La2Y2GePTe2 (Cmmm)

La2Y2GePTe2 was built from La4GePTe2 (P2/m) by rearranging the Ge and Te atoms into a pattern of space group Cmmm, then making a 1 + 1 superlattice of La and Y (001) planes ({100} on the underlying tetragonal axes).

How was it computed?
The geometry is from r2SCAN (our DFT code, 500 eV cutoff) under symmetry constraints. Values from the hybrid HSE06 (our DFT code), PBEsol (our DFT code) and the machine-learned potential PET-MAD-S 1.6 follow a separate relaxation.

Computing times, on virtual CPUs of a shared AMD EPYC server
Method | k-points | One run
r2SCAN (our DFT code) | 8×5×5 | 1.7 min on 1 CPU
r2SCAN (VASP) | 8×5×5 | not given
PBEsol (our DFT code) | 8×5×5 | 56 s on 1 CPU
r2SCAN+SOC (our DFT code) | 8×5×5 | 3.3 min on 2 CPUs
HSE06 (our DFT code) | 8×5×5 | 56 s on 8 CPUs
PET-MAD-S 1.6 | n/a | under 1 s on 1 CPU
One run is the wall time to compute the 8-atom cell from scratch, at fixed geometry with those k-points, plus any analysis of its bands, orbitals and charges, which differs between methods.

The formation energy's elemental references include orthorhombic P. HSE06 tends to make a metal's bands too wide and its moments too large, so a GGA is often nearer to measurement. The density of states is a broadened average over interpolated bands, and can be 20% or more from the value at the Fermi level itself.

Where are the atoms?
{"space_group": "Cmmm (No. 65)", "abc_angstrom": [8.798, 12.217, 4.394], "angles": [90, 90, 90], "sites": [["P", "2d", 0, 0, 0.5], ["Te", "4e", 0.25, 0.25, 0], ["Ge", "2c", 0, 0.5, 0.5], ["Y", "4g", 0.2526, 0, 0], ["La", "4j", 0, 0.2463, 0.5]]}

What does the calculation predict?
Method | Formation energy (eV/atom) | Volume per atom (Å³) | Bulk modulus (GPa) | Density of states within 0.4 eV of E_F (states/eV per atom)
r2SCAN | −1.516 | 29.52 | n/a | 0.28
HSE06 | −1.500 | 29.18 | n/a | 0.23
PBEsol | −1.320 | 28.21 | n/a | 0.34
PET-MAD-S 1.6 | −1.518 | 29.58 | 59 | n/a

It has no band gap in r2SCAN. It has none in HSE06 either. r2SCAN in the program GPAW has no result, as it didn't converge within the allowed steps. r2SCAN-L in the program VASP has no result, as it failed a test of convergence.

What is known of its stability?
At 0 K, PET-MAD-S 1.6 finds it unstable, with imaginary vibration in a supercell of 16 atoms (down to 28i cm⁻¹).